Crystal record: Zn3CdSSeTe2 (Amm2)

Zn3CdSSeTe2 was derived from Cd4SSeTe2 (Pmm2; itself made from Cd2SeTe by substitution) by rearranging the S and Se atoms into a pattern of space group Amm2, then replacing 75% of the Cd by Zn in an ordered pattern.

We optimised the atoms and lattice with plane-wave PBEsol in VASP, keeping the symmetry. We then ran the hybrid HSE06 (VASP) on the result. For comparison we relaxed it with the machine-learned potential SevenNet-l3i5.

Computing times, on virtual CPUs of a shared Intel Xeon server
Method | k-points | One run
PBEsol (VASP) | 6×4×4 | 1.9 min on 1 CPU
r2SCAN (VASP) | 6×4×4 | 9.5 min on 1 CPU
HSE06 (VASP) | 3×2×2 | 2.8 min on 2 CPUs
SevenNet-l3i5 | n/a | under 1 s on 1 CPU
One run is the wall time to compute the 8-atom cell from scratch, at fixed geometry with those k-points, plus any analysis of its bands, orbitals and charges, which differs between methods.

Spin-orbit coupling is left out of the properties listed below, though the crystal holds Te. The formation energy's elemental references include the S8 molecule.

The crystal is orthorhombic (Amm2). Its primitive cell in fractional coordinates:
a, b, c = 4.193, 7.21, 7.21 Å; α, β, γ = 70.42°, 90°, 90°
S 0 0.2622 0.7622
Se 0 0.7498 0.2498
Zn 0 0.6086 0.6196
Zn 0 0.1196 0.1086
Zn 0.5 0.6344 0.1344
Cd 0.5 0.1417 0.6417
Te 0.5 0.7373 0.7522
Te 0.5 0.2522 0.2373

Cd has 2 S at 2.53 and 2 Te at 2.75 Å.

Property | Method and value
Band gap (eV) | PBEsol gives 0.71, HSE06 gives 1.76
Formation energy (eV/atom) | PBEsol gives −0.502, SevenNet-l3i5 gives −0.563
Volume per atom (Å³) | PBEsol gives 25.67, SevenNet-l3i5 gives 27.18
Bulk modulus (GPa) | SevenNet-l3i5 gives 50
Harmonic-mean electron mass (m_e) | PBEsol gives 0.086
Harmonic-mean hole mass (m_e) | PBEsol gives 0.19

In PBEsol the gap is direct.

At 0 K, SevenNet-l3i5 finds no imaginary vibration in a supercell of 16 atoms. Its PBEsol energy of mixing from Cd4SSeTe2 and Zn4SSeTe2 in the Amm2 structure is +5 meV/atom.